Computed properties of K2Sb2TiS6 (P-3)

K2Sb2TiS6 was built from K2As2HfS6 (P-3; itself made from K2As2SnS6 by substitution) by replacing As by Sb, then replacing Hf by Ti.

Method
Our DFT code relaxed the cell in PBEsol, with our DFT code's soft PAW datasets, plane waves to 420 eV, Gaussian smearing of 0.02 eV. That geometry also served for the hybrid HSEsol (VASP) and r2SCAN (VASP). A copy was also relaxed with the machine-learned potential MACE-MPA-0.

Computing times, on virtual CPUs of a shared Intel Xeon (Granite Rapids) server
Method | k-points | One run
PBEsol (our DFT code) | 4×4×4 | 47 s on 1 CPU
r2SCAN (VASP) | 4×4×4 | not given
HSEsol (VASP) | 3×3×2 | not given
MACE-MPA-0 | n/a | under 1 s on 1 CPU
One run is the wall time to compute the 11-atom cell from scratch, at fixed geometry with those k-points, plus any analysis of its bands, orbitals and charges, which differs between methods.

The HSEsol k-mesh misses a band edge, which was reached by a step of 0.25 eV along the PBEsol bands. The formation energy's elemental references include the S8 molecule.

Structure
The crystal is trigonal, P-3 (No. 147), with a = 6.626 Å, c = 7.281 Å. Its sites are S 6g (0.3173, 0.0392, 0.196); K 2d (1/3, 2/3, 0.473); Sb 2d (2/3, 1/3, 0.008); Ti 1a (0, 0, 0). Ti has 6 S at 2.45 Å.

Stability
At 0 K, PBEsol finds no imaginary vibration at the zone centre.

Properties
Property | Method and value
Band gap (eV) | PBEsol gives 0.80, HSEsol gives 1.39, r2SCAN gives 0.93
Formation energy (eV/atom) | PBEsol gives −0.919, MACE-MPA-0 gives −0.856
Volume per atom (Å³) | PBEsol gives 25.17, MACE-MPA-0 gives 26.70
Bulk modulus (GPa) | PBEsol gives 35, MACE-MPA-0 gives 31
Shear modulus (GPa) | PBEsol gives 19, MACE-MPA-0 gives 13
Highest TO phonon at Γ (cm⁻¹) | PBEsol gives 310, MACE-MPA-0 gives 299

In PBEsol the gap is direct; the valence edge is mainly S p; the conduction edge is mainly Ti d.